Computed properties of Ni9SbSn2 (P4/mmm)

This crystal was built from Ni9InSn2 (P4/mmm) by replacing In by Sb.

We optimised the atoms and lattice with plane-wave PBEsol in VASP, keeping the symmetry. For comparison we relaxed it with the machine-learned potential MACE-MPA-0.

Computing times, on virtual CPUs of a shared Intel Xeon server
Method | k-points | One run
PBEsol (VASP) | 9×9×3 | not given
r2SCAN (VASP) | 9×9×3 | not given
MACE-MPA-0 | n/a | under 1 s on 1 CPU
PBEsol+DMFT (w2dynamics) | 10×10×4 | 15 min on 16 CPUs
One run is the wall time to compute the 12-atom cell from scratch, at fixed geometry with those k-points, plus any analysis of its bands, orbitals and charges, which differs between methods. DMFT's k-points and times are for primitive cells, which can have fewer atoms, and one run covers its bands and all the iterations of its loop.

The properties listed below are for a state with no moment on Ni. The density of states is a broadened average over interpolated bands, and can be 20% or more from the value at the Fermi level itself.

data_Ni9SbSn2
_symmetry_space_group_name_H-M 'P4/mmm'
_symmetry_Int_Tables_number 123
_cell_length_a 3.678
_cell_length_b 3.678
_cell_length_c 11.028
_cell_angle_alpha 90
_cell_angle_beta 90
_cell_angle_gamma 90
loop_
_atom_site_label
_atom_site_fract_x
_atom_site_fract_y
_atom_site_fract_z
Ni1 0 0 0
Ni2 0 0.5 0.5
Ni3 0 0 0.332
Ni4 0 0.5 0.1654
Sb1 0.5 0.5 0
Sn1 0.5 0.5 0.3342

Property | PBEsol | MACE-MPA-0
Formation energy (eV/atom) | −0.228 | −0.177
Volume per atom (Å³) | 12.43 | 12.89
Bulk modulus (GPa) | n/a | 169
Density of states within 0.4 eV of E_F (states/eV per atom) | 0.60 | n/a

It has no band gap in PBEsol, and the states at the Fermi level are mainly Ni d. Dynamical mean-field theory (PBEsol+DMFT in w2dynamics; U = 8.5 eV and J = 0.93 eV on Ni d; a static U of 2 eV on Sb p) describes the paramagnet at 600 K. Such results depend on U and J, and some true Mott insulators stay metals. The paramagnet is a Fermi liquid. It has a mass enhancement of 1.4 and no large unscreened d moment.

At 0 K, MACE-MPA-0 finds no imaginary vibration in a supercell of 48 atoms.